Monoclinic Sb2Ti2V2O11 from first principles

The starting structure is that of Bi2Ti4O11 (C2/m), with the Ti on one of its sites replaced by V, and Bi replaced by Sb.

Method
VASP relaxed the atoms and the lattice in PBE+U, with PBE PAW potentials (O, Ti_pv, V_pv, Sb), a 520 eV cutoff, Gaussian smearing of 0.05 eV, U = 3.25 eV on V d and 6×6×6 k-points along the computed cell's own vectors. r2SCAN was run once at that geometry, with no U, from the same starting spins. The spins are collinear and spin–orbit coupling is left out, so no moment has an orbital part. An atom's moment is the part within a sphere round it, so the atoms' moments needn't add up to the cell's. In a test, such moments on V to Ni lay typically 0.2 to 0.4 μB from measured ordered moments. In a test, a search of spin orders like the one below ended with antiparallel spins for three in four known antiferromagnets, and with parallel ones for seven in eight ferromagnets.

Computing times, on virtual CPUs of a shared Intel Xeon server
Method | k-points | Work | Runs | Total CPU time
PBE+U (VASP) | 6×6×6 | 1 cell of 17 atoms, relaxed | 5 | 6.1 h
r2SCAN (VASP) | 6×6×6 | 1 cell of 17 atoms, fixed geometry | 1 | 74 min
A total includes any relaxation, mostly from another method's geometry, and further runs for band edges, spin states, other properties or references, whose cells and meshes can differ.

A machine-learned potential finds that the relaxed structure, once disturbed, distorts and gains about 28 meV per atom or more. In a metal, r2SCAN tends to overstate moments. The PBE+U formation energy is against the pure elements, each relaxed by the same method but with no U on V. It includes the fitted corrections of Wang et al. (2021) that the Materials Project uses: −0.687 eV for each O and −1.700 eV for each V. In a test on known compounds, such values lay typically 0.05 eV per atom from measured enthalpies, and over 0.18 in one case of ten. It doesn't show whether the crystal is stable against other compounds.

Structure
The crystal is monoclinic (C2/m). Its 17-atom cell in fractional coordinates:
a, b, c = 3.74, 7.674, 7.729 Å; α, β, γ = 83.79°, 104°, 104.1°
O 0.7102 0.3708 0.0495
O 0.2898 0.6292 0.9505
O 0.6325 0.9049 0.3601
O 0.3675 0.0951 0.6399
O 0.4339 0.5428 0.325
O 0.5661 0.4572 0.675
O 0.805 0.8452 0.7648
O 0.195 0.1548 0.2352
O 0.1474 0.7156 0.5792
O 0.8526 0.2844 0.4208
O 0.5 0 0
Ti 0.619 0.72 0.518
Ti 0.381 0.28 0.482
V 0.6625 0.1186 0.2064
V 0.3375 0.8814 0.7936
Sb 0.115 0.3835 0.8464
Sb 0.885 0.6165 0.1536

Spin moments in μB, in the same order of atoms:
PBE+U: −0.01 −0.01 −0.03 −0.03 0.00 0.00 −0.09 −0.09 −0.01 −0.01 −0.18 0.06 0.06 1.14 1.14 0.00 0.00
r2SCAN: 0.00 0.00 −0.02 −0.02 0.00 0.00 −0.07 −0.07 −0.01 −0.01 −0.17 0.06 0.06 1.06 1.06 0.00 0.00

Results
Net spin moment of the 17-atom cell: PBE+U gives 2.00 μB, r2SCAN gives 2.00 μB
Formation energy: PBE+U gives −2.548 eV/atom
Volume: PBE+U gives 12.26 Å³ per atom

In PBE+U the state given has parallel spins, and no gap or one of under 0.1 eV. Its spins started with sizes of 0.6 μB on Ti and 3 μB on V. The crystal was first relaxed from a start with parallel spins, and one other pattern of signs was then tried at that geometry. The first state is the one given. The other had antiparallel spins that cancel, and lay 211 meV per atom of V above it. An order that wasn't tried may lie lower. The relaxation kept the symmetry of the atoms and their starting spins. Any distortions of under 0.02 Å were then averaged out.